Relaxed structures: FeTi2S4

Biaxial strain was applied to FeTi2S4 in the (001) plane. Positive strain is tensile. The atoms and the rest of the lattice relaxed, so that the only stress is the imposed one.

FeTi2S4 (C2/m), +1% biaxial strain in the (001) plane, relaxed in PBEsol (VASP):
{"group": "C2/m", "cell": {"a": 12.345, "b": 3.352, "c": 5.653, "beta": 117.18}, "sites": [["Fe", "2a", 0, 0, 0], ["S", "4i", 0.1118, 0, 0.7789], ["S", "4i", 0.1145, 0.5, 0.2745], ["Ti", "4i", 0.2448, 0.5, 0.7523]]}

FeTi2S4 (C2/m), +1% biaxial strain in the (001) plane, relaxed in LDA (CP2K):
{"group": "C2/m", "cell": {"a": 12.227, "b": 3.326, "c": 5.605, "beta": 117.27}, "sites": [["Fe", "2a", 0, 0, 0], ["S", "4i", 0.1115, 0, 0.7781], ["S", "4i", 0.1148, 0.5, 0.2746], ["Ti", "4i", 0.2444, 0.5, 0.7515]]}

FeTi2S4 (C2/m), +2% biaxial strain in the (001) plane, relaxed in PBEsol (VASP):
{"group": "C2/m", "cell": {"a": 12.343, "b": 3.385, "c": 5.639, "beta": 116.41}, "sites": [["Fe", "2a", 0, 0, 0], ["S", "4i", 0.1135, 0, 0.7813], ["S", "4i", 0.1141, 0.5, 0.2745], ["Ti", "4i", 0.2454, 0.5, 0.7515]]}

FeTi2S4 (C2/m), +2% biaxial strain in the (001) plane, relaxed in LDA (CP2K):
{"group": "C2/m", "cell": {"a": 12.225, "b": 3.358, "c": 5.589, "beta": 116.48}, "sites": [["Fe", "2a", 0, 0, 0], ["S", "4i", 0.1132, 0, 0.7803], ["S", "4i", 0.1143, 0.5, 0.2746], ["Ti", "4i", 0.245, 0.5, 0.751]]}

FeTi2S4 (C2/m), +3% biaxial strain in the (001) plane, relaxed in PBEsol (VASP):
{"group": "C2/m", "cell": {"a": 12.343, "b": 3.419, "c": 5.622, "beta": 115.61}, "sites": [["Fe", "2a", 0, 0, 0], ["S", "4i", 0.1138, 0.5, 0.2747], ["S", "4i", 0.1152, 0, 0.7834], ["Ti", "4i", 0.2462, 0.5, 0.7512]]}

FeTi2S4 (C2/m), +3% biaxial strain in the (001) plane, relaxed in LDA (CP2K):
{"group": "C2/m", "cell": {"a": 12.223, "b": 3.391, "c": 5.575, "beta": 115.7}, "sites": [["Fe", "2a", 0, 0, 0], ["S", "4i", 0.1139, 0.5, 0.2748], ["S", "4i", 0.1148, 0, 0.7826], ["Ti", "4i", 0.2458, 0.5, 0.7506]]}

FeTi2S4 (C2/m), +3% biaxial strain in the (001) plane, other dimensions held, relaxed in PBEsol (VASP):
{"group": "C2/m", "cell": {"a": 12.47, "b": 3.419, "c": 5.707, "beta": 116.49}, "sites": [["Fe", "2a", 0, 0, 0], ["S", "4i", 0.1151, 0, 0.7858], ["S", "4i", 0.1151, 0.5, 0.2743], ["Ti", "4i", 0.2453, 0.5, 0.7519]]}

FeTi2S4 (C2/m), +3% biaxial strain in the (001) plane, other dimensions held, relaxed in LDA (CP2K):
{"group": "C2/m", "cell": {"a": 12.351, "b": 3.391, "c": 5.66, "beta": 116.58}, "sites": [["Fe", "2a", 0, 0, 0], ["S", "4i", 0.1147, 0, 0.7849], ["S", "4i", 0.1151, 0.5, 0.2744], ["Ti", "4i", 0.2449, 0.5, 0.7513]]}
